Trigonal In2YAlN4 from first principles

This crystal was modelled from In2GaAlN4 (P3m1; itself made from InN by substitution) by replacing Ga by Y.

How was it computed?
We optimised the atoms and lattice with plane-wave PBEsol in VASP, keeping the symmetry. We then ran the hybrid HSE06@PBE (GPAW) and r2SCAN (VASP) on the result. For comparison we relaxed it with the machine-learned potential SevenNet-0.

Computing times, on virtual CPUs of a shared server
Method | k-points | One run
PBEsol (VASP) | 9×9×2 | not given
r2SCAN (VASP) | 9×9×2 | not given
HSE06@PBE (GPAW) | 5×5×1 | 81 s on 2 CPUs
SevenNet-0 | n/a | under 1 s on 1 CPU
One run is the wall time to compute the 8-atom cell from scratch, at fixed geometry with those k-points, plus any analysis of its bands, orbitals and charges, which differs between methods.

Where are the atoms?
The crystal is trigonal (P3m1). Its primitive cell in fractional coordinates:
a, b, c = 3.491, 3.491, 11.224 Å; α, β, γ = 90°, 90°, 120°
N 0 0 0.4374
N 0.6667 0.3333 0.1816
N 0 0 0.9263
N 0.6667 0.3333 0.7137
Al 0 0 0.7593
Y 0.6667 0.3333 0.5084
In 0 0 0.2451
In 0.6667 0.3333 0.9882

Y has 4 N at 2.17 to 2.30 Å; Al has 4 N at 1.87 to 2.08 Å; In has 4 N at 2.13 to 2.17 Å.

What is known of its stability?
At 0 K, SevenNet-0 finds no imaginary vibration in a supercell of 32 atoms.

What does the calculation predict?
Property | Method and value
Band gap (eV) | PBEsol gives 0.78, HSE06@PBE gives 1.77, r2SCAN gives 1.18
Formation energy (eV/atom) | PBEsol gives −0.663, SevenNet-0 gives −0.581
Volume per atom (Å³) | PBEsol gives 14.81, SevenNet-0 gives 15.40
Bulk modulus (GPa) | SevenNet-0 gives 118
Harmonic-mean electron mass (m_e) | PBEsol gives 0.141
Harmonic-mean hole mass (m_e) | PBEsol gives 0.66

In PBEsol the gap is nearly direct; the valence edge is mainly N p; the conduction edge is mainly N s and In s.